Relaxed structures: Pb2AlTaO6

In Pb2AlTaO6, one O atom in 18 (next to 1 Al and 1 Ta) was replaced by N or Cl. All runs used one cell of 30 atoms, in which the atoms and the lattice relaxed.

N substituting for O (next to 1 Al and 1 Ta) in Pb2AlTaO6 (P4/mmm), 1 in 18, spin-polarized, relaxed in PBE (VASP):
{"group": "Cmm2", "cell": {"a": 5.608, "b": 16.887, "c": 7.987}, "sites": [["Al", "2b", 0, 0.5, 0.9943], ["Al", "4e", 0, 0.1675, 0.9999], ["N", "2b", 0, 0.5, 0.2453], ["O", "2b", 0, 0.5, 0.7563], ["O", "4c", 0.25, 0.25, 0.0075], ["O", "4c", 0.25, 0.25, 0.4929], ["O", "4e", 0, 0.1612, 0.2485], ["O", "4e", 0, 0.1711, 0.7525], ["O", "8f", 0.2483, 0.0843, 0.9945], ["O", "8f", 0.2497, 0.0836, 0.5078], ["Pb", "2a", 0, 0, 0.215], ["Pb", "2a", 0, 0, 0.7832], ["Pb", "4e", 0, 0.3344, 0.7823], ["Pb", "4e", 0, 0.3367, 0.2137], ["Ta", "2b", 0, 0.5, 0.5016], ["Ta", "4e", 0, 0.1669, 0.5004]]}

Cl substituting for O (next to 1 Al and 1 Ta) in Pb2AlTaO6 (P4/mmm), 1 in 18, relaxed in PBE (VASP):
{"group": "Cmm2", "cell": {"a": 5.491, "b": 16.494, "c": 9.476}, "sites": [["Al", "2a", 0, 0, 0.958], ["Al", "4e", 0, 0.3357, 0.9539], ["Cl", "2a", 0, 0, 0.2871], ["O", "2a", 0, 0, 0.7643], ["O", "4c", 0.25, 0.25, 0.5344], ["O", "4c", 0.25, 0.25, 0.9999], ["O", "4e", 0, 0.3299, 0.7655], ["O", "4e", 0, 0.3365, 0.2944], ["O", "8f", 0.2473, 0.4161, 0.5418], ["O", "8f", 0.2492, 0.083, 0.9967], ["Pb", "2b", 0, 0.5, 0.1598], ["Pb", "2b", 0, 0.5, 0.7513], ["Pb", "4e", 0, 0.1715, 0.1598], ["Pb", "4e", 0, 0.1809, 0.7381], ["Ta", "2a", 0, 0, 0.5579], ["Ta", "4e", 0, 0.3347, 0.4877]]}
